Relaxed structures: Co4Pt3Ni

In Co4Pt3Ni, every Pt atom was replaced by Al, Cu or Pd. Each began in the structure of Co4Pt3Ni, and the atoms and the lattice relaxed within its symmetry.

Co4Pt3Ni (Immm), spin-polarized, relaxed in r2SCAN (VASP):
{"group": "Immm", "cell": {"a": 3.647, "b": 3.791, "c": 14.686}, "sites": [["Co", "4i", 0, 0, 0.2505], ["Co", "4j", 0, 0.5, 0.1355], ["Ni", "2a", 0, 0, 0], ["Pt", "2c", 0, 0, 0.5], ["Pt", "4j", 0, 0.5, 0.3711]]}

Co4Al3Ni (Immm), spin-polarized, relaxed in PBEsol (VASP):
{"group": "Immm", "cell": {"a": 2.849, "b": 3.955, "c": 15.997}, "sites": [["Al", "2c", 0, 0, 0.5], ["Al", "4j", 0, 0.5, 0.3727], ["Co", "4i", 0, 0, 0.2504], ["Co", "4j", 0, 0.5, 0.1254], ["Ni", "2a", 0, 0, 0]]}

Co4Cu3Ni (Immm), spin-polarized, relaxed in PBEsol (VASP):
{"group": "Immm", "cell": {"a": 3.526, "b": 3.55, "c": 13.745}, "sites": [["Co", "4i", 0, 0, 0.2503], ["Co", "4j", 0, 0.5, 0.368], ["Cu", "2c", 0, 0, 0.5], ["Cu", "4j", 0, 0.5, 0.1247], ["Ni", "2a", 0, 0, 0]]}

Co4Pd3Ni (Immm), spin-polarized, relaxed in PBEsol (VASP):
{"group": "Immm", "cell": {"a": 3.59, "b": 3.72, "c": 14.529}, "sites": [["Co", "4i", 0, 0, 0.2512], ["Co", "4j", 0, 0.5, 0.1356], ["Ni", "2a", 0, 0, 0], ["Pd", "2c", 0, 0, 0.5], ["Pd", "4j", 0, 0.5, 0.3715]]}

Co4Al3Ni (Immm), held on the lattice of Co4Pt3Ni, spin-polarized, relaxed in r2SCAN (VASP):
{"group": "Immm", "cell": {"a": 3.646, "b": 3.791, "c": 14.689}, "sites": [["Al", "2c", 0, 0, 0.5], ["Al", "4j", 0, 0.5, 0.3682], ["Co", "4i", 0, 0, 0.2495], ["Co", "4j", 0, 0.5, 0.1261], ["Ni", "2a", 0, 0, 0]]}

Co4Al3Ni (Immm), held on the lattice of Co4Pt3Ni, spin-polarized, relaxed in PBEsol (VASP):
{"group": "Immm", "cell": {"a": 3.601, "b": 3.723, "c": 14.684}, "sites": [["Al", "2c", 0, 0, 0.5], ["Al", "4j", 0, 0.5, 0.3656], ["Co", "4i", 0, 0, 0.2503], ["Co", "4j", 0, 0.5, 0.1307], ["Ni", "2a", 0, 0, 0]]}
